Relaxed structures: HfSnS4

Films of HfSnS4 with (010) faces were cut to different thicknesses. Each has the bulk's composition, and bare surfaces. Indices refer to the conventional cell of the ordered crystal (Pc). The in-plane lattice was held at the bulk's, and all atoms relaxed.

The (010) surface of HfSnS4 (Pc), 6.3 Å film, relaxed in PBEsol (Quantum ESPRESSO):
12
Lattice="6.3639 -0.0045 0 -0.3124 5.955 0 0 0 18.5266" pbc="T T F"
S 5.904 3.493 6.482
S 1.062 0.408 6.861
Sn 5.405 1.469 7.702
S 3.576 5.41 8.133
Hf 1.046 4.384 8.231
S 2.905 2.687 8.728
S 6.087 2.684 9.799
Hf 4.228 4.381 10.296
S 0.394 5.412 10.394
Sn 2.223 1.472 10.825
S 4.244 0.406 11.665
S 2.722 3.495 12.044

The (010) surface of HfSnS4 (Pc), 12.6 Å film, relaxed in PBEsol (Quantum ESPRESSO):
24
Lattice="6.3639 -0.0045 0 -0.3124 5.955 0 0 0 24.821" pbc="T T F"
S 5.938 3.396 6.457
S 1.198 0.287 6.668
Sn 5.553 1.284 7.601
Hf 1.195 4.301 8.126
S 3.698 5.329 8.3
S 2.989 2.691 8.992
S 6.159 2.649 9.635
S 0.333 5.442 10.106
Hf 4.358 4.314 10.553
Sn 1.787 1.562 11.01
S 4.16 0.719 11.472
S 2.428 3.727 12.074
S 5.61 3.725 12.747
S 0.978 0.721 13.349
Sn 4.969 1.559 13.811
Hf 1.176 4.316 14.268
S 3.515 5.44 14.715
S 2.977 2.652 15.186
S 6.17 2.688 15.829
S 0.516 5.331 16.521
Hf 4.377 4.299 16.695
Sn 2.371 1.286 17.22
S 4.38 0.285 18.153
S 2.756 3.399 18.364

The (010) surface of HfSnS4 (Pc), 18.9 Å film, relaxed in PBEsol (Quantum ESPRESSO):
36
Lattice="6.3639 -0.0045 0 -0.3124 5.955 0 0 0 31.1155" pbc="T T F"
S 5.972 3.355 6.45
S 1.237 0.253 6.67
Sn 5.585 1.244 7.594
Hf 1.231 4.259 8.118
S 3.736 5.289 8.297
S 3.026 2.653 8.987
S 6.197 2.608 9.628
S 0.375 5.396 10.103
Hf 4.405 4.275 10.547
Sn 1.815 1.526 11.008
S 4.195 0.69 11.462
S 2.48 3.7 12.057
S 5.623 3.683 12.772
S 1.024 0.729 13.33
Sn 4.97 1.484 13.811
Hf 1.253 4.289 14.223
S 3.573 5.407 14.806
S 2.998 2.711 15.339
S 6.18 2.709 15.776
S 0.391 5.409 16.31
Hf 4.434 4.287 16.893
Sn 1.788 1.487 17.305
S 4.206 0.726 17.785
S 2.441 3.686 18.344
S 5.662 3.697 19.059
S 1.013 0.692 19.653
Sn 4.997 1.523 20.107
Hf 1.223 4.278 20.569
S 3.557 5.393 21.012
S 3.015 2.61 21.488
S 6.208 2.651 22.128
S 0.554 5.291 22.819
Hf 4.413 4.256 22.998
Sn 2.403 1.246 23.521
S 4.419 0.25 24.445
S 2.79 3.357 24.665
